Trigonal Zn3InAlS6 from first principles

This crystal was modelled from Zn3GaAlO6 (R3m; itself made from Zn3InGaO6 by substitution) by replacing O by S, then replacing Ga by In.

Method
The geometry is from r2SCAN+D3(BJ) (500 eV cutoff) under symmetry constraints. Values from the hybrid HSE06+D3(BJ) and rVV10 follow a separate relaxation.

Computing times, on virtual CPUs of a shared AMD EPYC server
Method | k-points | One run
r2SCAN+D3(BJ) | 8×8×8 | 2.5 min on 1 CPU
rVV10 | 8×8×8 | 1.7 min on 1 CPU
r2SCAN+D3(BJ)-ATM | 8×8×8 | 62 s on 1 CPU
HISS | 5×5×5 | 46 s on 4 CPUs
HSE06+D3(BJ) | 4×4×4 | 68 s on 2 CPUs
One run is the wall time to compute the 11-atom cell from scratch, at fixed geometry with those k-points, plus any analysis of its bands, orbitals and charges, which differs between methods. Semilocal runs correct the energies, forces and stresses of HSE06+D3(BJ) for a coarse k-mesh, and a single run's time leaves them out.

The formation energy's elemental references include the S8 molecule. HSE06+D3(BJ): In tests on layered crystals, this functional made a layer's own lattice about 1% too small, and put the layers about 3% too close. The HSE06+D3(BJ) k-mesh is coarse, which can put its gap about 0.1 eV off.

Structure
The crystal is trigonal (R3m). Its primitive cell in extended XYZ format, in Å:
11
Lattice="-3.744 0 0 1.872 -3.2424 0 1.872 1.0808 18.16" pbc="T T T"
S 0 0 4.485
S 0 -2.162 13.885
S 0 -2.162 7.631
S 0 0 11.265
S 0 0 17.052
S 0 -2.162 1.34
Al 0 0 0.043
Zn 0 -2.162 3.588
Zn 0 0 14.633
Zn 0 0 6.734
In 0 -2.162 10.144

Al has 6 S at 2.45 to 2.52 Å; Zn has 4 S at 2.25 to 2.42 Å; In has 4 S at 2.43 to 2.51 Å.

Properties
Property | Method and value
Band gap (eV) | r2SCAN+D3(BJ) gives 0.21, HSE06+D3(BJ) gives 0.86, rVV10 gives 0.00
Formation energy (eV/atom) | r2SCAN+D3(BJ) gives −0.953, HSE06+D3(BJ) gives −0.953, rVV10 gives −0.846
Volume per atom (Å³) | r2SCAN+D3(BJ) gives 20.04, HSE06+D3(BJ) gives 19.70, rVV10 gives 21.06
Bulk modulus (GPa) | rVV10 gives 60
Harmonic-mean electron mass (m_e) | HSE06+D3(BJ) gives 0.251
Harmonic-mean hole mass (m_e) | HSE06+D3(BJ) gives 0.45

The r2SCAN+D3(BJ) gap is so narrow that the bands may be crossed or inverted.

Stability
At 0 K, r2SCAN+D3(BJ) finds no imaginary vibration at the zone centre.